Relaxed structures: LiIrBi2O6

In LiIrBi2O6, a fraction x of the Bi atoms was replaced by As. Every composition used one cell of 10 atoms with 2 of these sites, and the atoms and the lattice relaxed.

LiIrBi2O6 (R3), relaxed in LDA (VASP):
{"group": "R3", "cell": {"a": 5.557, "c": 13.504}, "sites": [["Bi", "3a", 0, 0, 0.2551], ["Bi", "3a", 0, 0, 0.765], ["Ir", "3a", 0, 0, 0.4786], ["Li", "3a", 0, 0, 0.994], ["O", "9b", 0.0802, 0.3387, 0.5515], ["O", "9b", 0.0878, 0.7243, 0.0557]]}

LiIrBi2O6 (R3), relaxed in r2SCAN+rVV10 (our DFT code):
{"group": "R3", "cell": {"a": 5.583, "c": 13.696}, "sites": [["Bi", "3a", 0, 0, 0.233], ["Bi", "3a", 0, 0, 0.7428], ["Ir", "3a", 0, 0, 0.5223], ["Li", "3a", 0, 0, 0.0055], ["O", "9b", 0.0041, 0.4129, 0.7829], ["O", "9b", 0.0316, 0.6102, 0.2778]]}

LiIrBi2O6 (R3), relaxed in TM (VASP):
{"group": "R3", "cell": {"a": 5.607, "c": 13.566}, "sites": [["Bi", "3a", 0, 0, 0.2543], ["Bi", "3a", 0, 0, 0.7631], ["Ir", "3a", 0, 0, 0.4789], ["Li", "3a", 0, 0, 0.9916], ["O", "9b", 0.0841, 0.3399, 0.5529], ["O", "9b", 0.09, 0.7293, 0.0559]]}

LiIrBi2O6 (R3), relaxed in vdW-DF-C09 (SIESTA):
{"group": "R3", "cell": {"a": 5.614, "c": 13.418}, "sites": [["Bi", "3a", 0, 0, 0.2493], ["Bi", "3a", 0, 0, 0.7573], ["Ir", "3a", 0, 0, 0.4798], ["Li", "3a", 0, 0, 0.99], ["O", "9b", 0.0876, 0.3354, 0.5549], ["O", "9b", 0.0962, 0.7364, 0.0577]]}

LiIrBiAsO6 (R3), relaxed in PBEsol (our DFT code):
{"group": "R3", "cell": {"a": 5.191, "c": 15.743}, "sites": [["As", "3a", 0, 0, 0.7865], ["Bi", "3a", 0, 0, 0.2659], ["Ir", "3a", 0, 0, 0.4599], ["Li", "3a", 0, 0, 0.053], ["O", "9b", 0.0362, 0.6864, 0.3919], ["O", "9b", 0.0423, 0.3548, 0.5245]]}

LiIrBiAsO6 (R3), relaxed in LDA (VASP):
{"group": "R3", "cell": {"a": 5.171, "c": 15.394}, "sites": [["As", "3a", 0, 0, 0.2126], ["Bi", "3a", 0, 0, 0.7332], ["Ir", "3a", 0, 0, 0.5389], ["Li", "3a", 0, 0, 0.9578], ["O", "9b", 0.0147, 0.6988, 0.2747], ["O", "9b", 0.0233, 0.3819, 0.8064]]}

LiIrBiAsO6 (R3), relaxed in r2SCAN+rVV10 (our DFT code):
{"group": "R3", "cell": {"a": 5.171, "c": 15.576}, "sites": [["As", "3a", 0, 0, 0.2129], ["Bi", "3a", 0, 0, 0.7349], ["Ir", "3a", 0, 0, 0.5388], ["Li", "3a", 0, 0, 0.9578], ["O", "9b", 0.0129, 0.7032, 0.2736], ["O", "9b", 0.0206, 0.3052, 0.1401]]}

LiIrBiAsO6 (R3), relaxed in HSE06 (our DFT code):
{"group": "R3", "cell": {"a": 5.139, "c": 16.072}, "sites": [["As", "3a", 0, 0, 0.7857], ["Bi", "3a", 0, 0, 0.2633], ["Ir", "3a", 0, 0, 0.4598], ["Li", "3a", 0, 0, 0.0599], ["O", "9b", 0.0374, 0.3638, 0.5217], ["O", "9b", 0.0426, 0.6867, 0.3935]]}

LiIrAs2O6 (R3), relaxed in PBEsol (our DFT code) (doubtful: two programs disagree under PBEsol):
{"group": "R3", "cell": {"a": 5.104, "c": 15.776}, "sites": [["As", "3a", 0, 0, 0.2473], ["As", "3a", 0, 0, 0.7833], ["Ir", "3a", 0, 0, 0.4666], ["Li", "3a", 0, 0, 0.031], ["O", "9b", 0.0055, 0.325, 0.8651], ["O", "9b", 0.0383, 0.6949, 0.397]]}

LiIrAs2O6 (R3), relaxed in LDA (VASP) (doubtful: it relaxed to a cell whose proportions differ from the given one's by over 8%):
{"group": "R3", "cell": {"a": 5.071, "c": 14.662}, "sites": [["As", "3a", 0, 0, 0.2571], ["As", "3a", 0, 0, 0.7846], ["Ir", "3a", 0, 0, 0.4686], ["Li", "3a", 0, 0, 0.0137], ["O", "9b", 0.0029, 0.3118, 0.8701], ["O", "9b", 0.0311, 0.6876, 0.3933]]}

LiIrAs2O6 (R3), relaxed in r2SCAN+rVV10 (our DFT code):
{"group": "R3", "cell": {"a": 5.063, "c": 15.574}, "sites": [["As", "3a", 0, 0, 0.2489], ["As", "3a", 0, 0, 0.7836], ["Ir", "3a", 0, 0, 0.4678], ["Li", "3a", 0, 0, 0.0227], ["O", "9b", 0.0124, 0.3192, 0.8664], ["O", "9b", 0.0369, 0.6879, 0.3974]]}

LiIrAs2O6 (R3), relaxed in TM (VASP) (doubtful: it relaxed to a cell whose proportions differ from the given one's by over 8%):
{"group": "R3", "cell": {"a": 5.096, "c": 14.982}, "sites": [["As", "3a", 0, 0, 0.2548], ["As", "3a", 0, 0, 0.784], ["Ir", "3a", 0, 0, 0.4693], ["Li", "3a", 0, 0, 0.0087], ["O", "9b", 0.0065, 0.31, 0.8711], ["O", "9b", 0.0305, 0.683, 0.3948]]}

LiIrAs2O6 (R3), relaxed in HSE06 (our DFT code) (doubtful: it relaxed to a cell whose proportions differ from the given one's by over 8%):
{"group": "R3", "cell": {"a": 5.047, "c": 17.719}, "sites": [["As", "3a", 0, 0, 0.2339], ["As", "3a", 0, 0, 0.7843], ["Ir", "3a", 0, 0, 0.4663], ["Li", "3a", 0, 0, 0.0473], ["O", "9b", 0.007, 0.361, 0.5227], ["O", "9b", 0.043, 0.6939, 0.4048]]}
